Relaxed structures: Cu2HgGeSe2Te2

In Cu2HgGeSe2Te2, one Hg atom in 4 was replaced by Au or Tl. All runs used one cell of 32 atoms, in which the atoms and the lattice relaxed.

Au substituting for Hg in Cu2HgGeSe2Te2 (C2), 1 in 4, relaxed in r2SCAN:
32
Lattice="2.6886 5.9615 -5.3113 -2.6886 5.9615 5.3113 12.9095 0 0.0356" pbc="T T T"
Cu 5.2 5.954 -3.84
Se 9.766 4.443 -3.239
Se 3.368 7.38 -3.189
Ge 7.834 3.132 -2.622
Ge 1.356 6.113 -2.647
Se 5.814 4.391 -2.108
Se 12.247 7.368 -2.082
Cu 3.997 2.938 -1.45
Cu 10.409 5.921 -1.47
Cu 4.017 8.94 -1.473
Te 2.19 4.586 -0.668
Te 8.621 7.593 -0.672
Te 2.175 10.559 -0.689
Te 8.549 1.569 -0.643
Au 6.455 0.01 0.018
Hg 0 2.967 0
Hg 6.455 5.949 0.018
Hg 0 8.933 0
Te 4.36 1.569 0.679
Te 10.719 4.586 0.704
Te 4.288 7.593 0.707
Te 10.734 10.559 0.725
Cu 8.912 2.938 1.486
Cu 2.5 5.921 1.506
Cu 8.893 8.94 1.508
Se 7.095 4.391 2.143
Se 0.662 7.368 2.117
Ge 5.076 3.132 2.658
Ge 11.553 6.113 2.682
Se 9.542 7.38 3.225
Se 3.143 4.443 3.275
Cu 7.709 5.954 3.875

Au substituting for Hg in Cu2HgGeSe2Te2 (C2), 1 in 4, relaxed in PBEsol:
32
Lattice="2.6673 5.9066 -5.2685 -2.6673 5.9066 5.2685 12.8279 0 0.0458" pbc="T T T"
Cu 5.163 5.895 -3.807
Se 9.728 4.419 -3.217
Se 3.372 7.326 -3.174
Ge 7.783 3.107 -2.594
Ge 1.347 6.064 -2.626
Se 5.754 4.367 -2.08
Se 12.141 7.313 -2.046
Cu 3.989 8.852 -1.464
Cu 3.975 2.908 -1.445
Cu 10.346 5.863 -1.447
Te 2.19 4.532 -0.652
Te 2.173 10.451 -0.671
Te 8.497 1.541 -0.612
Te 8.578 7.516 -0.647
Hg 0 2.942 0
Hg 6.414 5.894 0.023
Hg 0 8.849 0
Au 6.414 11.796 0.023
Te 4.33 1.541 0.658
Te 10.638 4.532 0.698
Te 4.25 7.516 0.693
Te 10.655 10.451 0.717
Cu 8.852 2.908 1.491
Cu 2.482 5.863 1.493
Cu 8.839 8.852 1.51
Se 7.073 4.367 2.126
Se 0.687 7.313 2.092
Ge 5.045 3.107 2.639
Ge 11.481 6.064 2.672
Se 9.456 7.326 3.22
Se 3.1 4.419 3.262
Cu 7.664 5.895 3.853

Au substituting for Hg in Cu2HgGeSe2Te2 (C2), 1 in 4, relaxed in HSE06:
32
Lattice="2.6933 5.9707 -5.327 -2.6933 5.9707 5.327 12.9443 0 0.042" pbc="T T T"
Cu 5.209 5.965 -3.84
Se 9.756 4.438 -3.247
Se 3.33 7.387 -3.213
Ge 1.358 6.111 -2.657
Ge 7.848 3.13 -2.626
Se 5.863 4.396 -2.095
Se 12.323 7.375 -2.068
Cu 4.011 2.939 -1.457
Cu 10.441 5.93 -1.477
Cu 4.031 8.951 -1.481
Te 8.56 1.582 -0.659
Te 2.18 4.602 -0.685
Te 8.634 7.612 -0.684
Te 2.169 10.583 -0.703
Au 6.472 0.004 0.021
Hg 0 2.982 0
Hg 6.472 5.972 0.021
Hg 0 8.959 0
Te 4.384 1.582 0.701
Te 10.764 4.602 0.727
Te 4.311 7.612 0.726
Te 10.775 10.583 0.745
Cu 8.934 2.939 1.499
Cu 2.503 5.93 1.519
Cu 8.913 8.951 1.523
Se 7.081 4.396 2.137
Se 0.621 7.375 2.11
Ge 5.096 3.13 2.669
Ge 11.586 6.111 2.699
Se 3.188 4.438 3.289
Se 9.614 7.387 3.255
Cu 7.735 5.965 3.882

Tl substituting for Hg in Cu2HgGeSe2Te2 (C2), 1 in 4, relaxed in r2SCAN:
32
Lattice="2.708 6.0457 -5.3961 -2.708 6.0457 5.3961 12.8696 0 -0.0315" pbc="T T T"
Cu 5.173 6.023 -3.913
Se 3.336 7.469 -3.256
Se 9.847 4.383 -3.108
Ge 7.793 3.167 -2.685
Ge 14.207 6.199 -2.743
Se 5.798 4.472 -2.165
Se 12.22 7.492 -2.179
Cu 3.969 3.021 -1.523
Cu 10.414 6.051 -1.466
Cu 3.941 9.021 -1.509
Te 8.676 1.707 -0.71
Te 2.159 4.683 -0.73
Te 8.588 7.707 -0.721
Te 2.181 10.719 -0.696
Hg 0 3.009 0
Hg 6.435 6.021 -0.016
Hg 0 9.06 0
Tl 6.435 11.948 -0.016
Te 4.194 1.707 0.679
Te 10.711 4.683 0.699
Te 4.281 7.707 0.689
Te 10.689 10.719 0.665
Cu 2.455 6.051 1.435
Cu 8.901 3.021 1.492
Cu 8.928 9.021 1.477
Se 7.071 4.472 2.134
Se 0.65 7.492 2.148
Ge 5.076 3.167 2.654
Ge -1.337 6.199 2.712
Se 3.023 4.383 3.077
Se 9.534 7.469 3.224
Cu 7.697 6.023 3.881

Tl substituting for Hg in Cu2HgGeSe2Te2 (C2), 1 in 4, relaxed in PBEsol:
32
Lattice="2.6881 5.9868 -5.3445 -2.6881 5.9868 5.3445 12.8036 0 -0.0166" pbc="T T T"
Cu 5.134 5.95 -3.865
Se 3.343 7.41 -3.232
Se 9.811 4.359 -3.106
Ge 7.743 3.146 -2.665
Ge 14.135 6.143 -2.697
Se 5.736 4.439 -2.125
Se 12.132 7.431 -2.133
Cu 3.946 2.982 -1.51
Cu 10.362 5.98 -1.457
Cu 3.921 8.927 -1.491
Te 8.658 1.686 -0.693
Te 2.159 4.62 -0.7
Te 8.561 7.613 -0.691
Te 2.178 10.602 -0.679
Hg 0 2.974 0
Hg 6.402 5.967 -0.008
Hg 0 8.971 0
Tl 6.402 11.881 -0.008
Te 4.145 1.686 0.676
Te 10.644 4.62 0.683
Te 4.242 7.613 0.674
Te 10.626 10.602 0.662
Cu 2.442 5.98 1.44
Cu 8.858 2.982 1.493
Cu 8.883 8.927 1.474
Se 7.068 4.439 2.108
Se 0.672 7.431 2.117
Ge 5.061 3.146 2.648
Ge -1.331 6.143 2.68
Se 2.993 4.359 3.09
Se 9.461 7.41 3.216
Cu 7.67 5.95 3.849

Tl substituting for Hg in Cu2HgGeSe2Te2 (C2), 1 in 4, relaxed in HSE06:
32
Lattice="2.7163 6.0606 -5.4071 -2.7163 6.0606 5.4071 12.913 0 -0.0295" pbc="T T T"
Cu 5.183 6.022 -3.909
Se 3.308 7.479 -3.278
Se 9.829 4.394 -3.158
Ge 7.823 3.169 -2.694
Ge 14.255 6.206 -2.743
Se 12.3 7.5 -2.164
Se 5.863 4.469 -2.147
Cu 3.984 3.023 -1.539
Cu 10.452 6.054 -1.481
Cu 3.958 9.037 -1.516
Te 8.713 1.729 -0.738
Te 2.154 4.696 -0.744
Te 8.607 7.731 -0.747
Te 2.175 10.75 -0.717
Hg 0 3.027 0
Hg 6.457 6.059 -0.015
Hg 0 9.097 0
Tl 6.457 12.04 -0.015
Te 4.2 1.729 0.708
Te 10.759 4.696 0.715
Te 4.306 7.731 0.717
Te 10.738 10.75 0.687
Cu 8.929 3.023 1.509
Cu 2.461 6.054 1.452
Cu 8.955 9.037 1.486
Se 7.05 4.469 2.118
Se 0.613 7.5 2.134
Ge 5.09 3.169 2.664
Ge -1.342 6.206 2.713
Se 3.084 4.394 3.128
Se 9.605 7.479 3.248
Cu 7.73 6.022 3.879
